Computed properties of InGa4N3As2 (R3m)

InGa4N3As2 was modelled from InGa4P3As2 (R3m; itself made from GaP by substitution) by replacing P by N.

Method
Quantum ESPRESSO relaxed the cell in PBEsol, with GBRV 1.5 ultrasoft PBEsol pseudopotentials, cutoffs of 50 Ry for the orbitals and 400 Ry for the density, and Gaussian smearing of 0.1 eV. A copy was also relaxed with the machine-learned potential PET-OMAD-S.

Computing times, on virtual CPUs of a shared server
Method | k-points | One run
PBEsol (Quantum ESPRESSO) | 10×10×10 | 5.7 min on 16 CPUs
PET-OMAD-S | n/a | under 1 s on 1 CPU
One run is the wall time to compute the 10-atom cell from scratch, at fixed geometry with those k-points, plus any analysis of its bands, orbitals and charges, which differs between methods.

The density of states is a broadened average over interpolated bands, and can be 20% or more from the value at the Fermi level itself.

Structure
The crystal is trigonal (R3m). Its primitive cell in POSCAR format:
InGa4N3As2
1.0
1.779 3.0812 0
-1.779 3.0812 0
0 -2.0542 14.9211
N Ga As In
3 4 2 1
Direct
0.5468 0.5468 0.6405
0.1584 0.1584 0.4751
0.3486 0.3486 0.0457
0.0036 0.0036 0.0109
0.5901 0.5901 0.7704
0.2016 0.2016 0.6049
0.392 0.392 0.176
0.9487 0.9487 0.8462
0.7506 0.7506 0.2519
0.8095 0.8095 0.4285

Properties
Method | Formation energy (eV/atom) | Volume per atom (Å³) | Bulk modulus (GPa) | Density of states at E_F (states/eV per atom)
PBEsol | −0.120 | 16.36 | n/a | 0.11
PET-OMAD-S | −0.128 | 16.34 | 101 | n/a

It has no band gap in PBEsol. Local-orbital LDA in the program SIESTA disagrees on the formation energy, giving −0.318 eV/atom.

Stability
At 0 K, PET-OMAD-S finds no imaginary vibration in a supercell of 40 atoms.